Crystal record: VRuP (F-43m)

VRuP was derived from VRuAs (F-43m) by replacing As by P.

We optimised the atoms and lattice with plane-wave r2SCAN in our DFT code, keeping the symmetry. We then ran the hybrid HSE06 (our DFT code) on the result. For comparison we relaxed it with PBEsol (our DFT code).

Computing times, on virtual CPUs of a shared AMD EPYC server
Method | k-points | One run
r2SCAN (our DFT code) | 8×8×8 | 17 s on 1 CPU
PBEsol (our DFT code) | 8×8×8 | 9.3 s on 1 CPU
TASK (GPAW) | 8×8×8 | not given
HSE06 (our DFT code) | 5×5×5 | 26 s on 1 CPU
M08-HX (VASP) | 5×5×5 | not given
RPA@r2SCAN (VASP) | n/a | not given
One run is the wall time to compute the 3-atom cell from scratch, at fixed geometry with those k-points, plus any analysis of its bands, orbitals and charges, which differs between methods. The RPA's time for a cell covers about twenty starts of its program, on the primitive cell and several k-meshes, which count as one run.

The formation energy's elemental references include orthorhombic P. For the thermal conductivity, force constants were fitted to randomly displaced supercells, with k-meshes of their own, for the phonons' Boltzmann equation with three-phonon, four-phonon and isotope scattering. The crystal is perfect, ordered and at its 0 K volume, and conduction and scattering by electrons are left out. With r2SCAN or PBEsol, half of about 90 measured crystals came within a fifth and nine in ten within a factor of 2, not counting the softest and most anharmonic, for which no value is given. A learned potential lacks long-range dipole forces, and is typically 10 to 25% from DFT.

Band gap (eV): r2SCAN gives 0.36, HSE06 gives 1.14, PBEsol gives 0.03
Formation energy (eV/atom): r2SCAN gives −0.632, PBEsol gives −0.534
Volume per atom (Å³): r2SCAN gives 14.73, PBEsol gives 14.50
Mean lattice thermal conductivity at 300 K (W/(m K)): r2SCAN gives 44.8

In r2SCAN the gap is indirect; the valence edge is mainly Ru d and V d; the conduction edge is mainly V d. M08-HX typically makes a semiconductor's gap 2.1 eV too wide. The hybrid M08-HX in the program VASP disagrees on the band gap, giving 3.43 eV.

At 0 K, r2SCAN finds no imaginary vibration at the zone centre. The RPA's numerical error is about 5 meV per atom in a crystal with a clear gap and 15 in one without, or at times three times that, so it doesn't resolve smaller differences. In RPA@r2SCAN (VASP), at the r2SCAN geometry, this crystal's formation energy from the elements is −0.472 eV/atom.

The crystal is cubic (F-43m). Its primitive cell in extended XYZ format, in Å:
3
Lattice="0 2.8059 2.8059 2.8059 0 2.8059 2.8059 2.8059 0" pbc="T T T"
V 0 0 0
P 2.806 2.806 2.806
Ru 4.209 4.209 4.209